Relaxed structures: CdSnP2

A uniaxial stress strained CdSnP2 along [11-20]. Positive strain is tensile. The atoms and the rest of the lattice relaxed, so that the only stress is the imposed one.

CdSnP2 (P3m1), +0.5% uniaxial strain along [11-20], relaxed in PBEsol (VASP):
{"group": "Cm", "cell": {"a": 7.168, "b": 4.172, "c": 6.791, "beta": 90.05}, "sites": [["Cd", "2a", 0.1663, 0.5, 0.9787], ["P", "2a", 0.001, 0, 0.8831], ["P", "2a", 0.1659, 0.5, 0.3665], ["Sn", "2a", 0.0001, 0, 0.5217]]}

CdSnP2 (P3m1), +1% uniaxial strain along [11-20], relaxed in PBEsol (VASP):
{"group": "Cm", "cell": {"a": 7.145, "b": 4.192, "c": 6.787, "beta": 90.09}, "sites": [["Cd", "2a", 0.166, 0.5, 0.9785], ["P", "2a", 0.0021, 0, 0.8833], ["P", "2a", 0.1651, 0.5, 0.3666], ["Sn", "2a", 0.0001, 0, 0.5216]]}

CdSnP2 (P3m1), +1.5% uniaxial strain along [11-20], relaxed in PBEsol (VASP):
{"group": "Cm", "cell": {"a": 7.122, "b": 4.213, "c": 6.783, "beta": 90.15}, "sites": [["Cd", "2a", 0.1657, 0.5, 0.9784], ["P", "2a", 0.0033, 0, 0.8835], ["P", "2a", 0.1642, 0.5, 0.3667], ["Sn", "2a", 0.0001, 0, 0.5214]]}

CdSnP2 (P3m1), +1.5% uniaxial strain along [11-20], other dimensions held, relaxed in PBEsol (VASP):
{"group": "Cm", "cell": {"a": 7.189, "b": 4.213, "c": 6.795, "beta": 90.0}, "sites": [["Cd", "2a", 0.1659, 0.5, 0.9775], ["P", "2a", 0.0019, 0, 0.8838], ["P", "2a", 0.1654, 0.5, 0.3671], ["Sn", "2a", 0.0001, 0, 0.5216]]}
